Relaxed structures: CdSe

In CdSe, every Cd atom was replaced by Mg, Zn, Hg or Pb. Each began in the structure of CdSe, and the atoms and the lattice relaxed within its symmetry.

PbSe (F-43m), unstable to distortion according to a learned potential, relaxed in PBE (ABINIT):
{"group": "F-43m", "cell": {"a": 6.901}, "sites": [["Pb", "4a", 0, 0, 0], ["Se", "4d", 0.25, 0.25, 0.75]]}

HgSe (F-43m), held on the lattice of CdSe, relaxed in PBE (ABINIT):
{"group": "F-43m", "cell": {"a": 6.198}, "sites": [["Hg", "4a", 0, 0, 0], ["Se", "4d", 0.25, 0.25, 0.75]]}
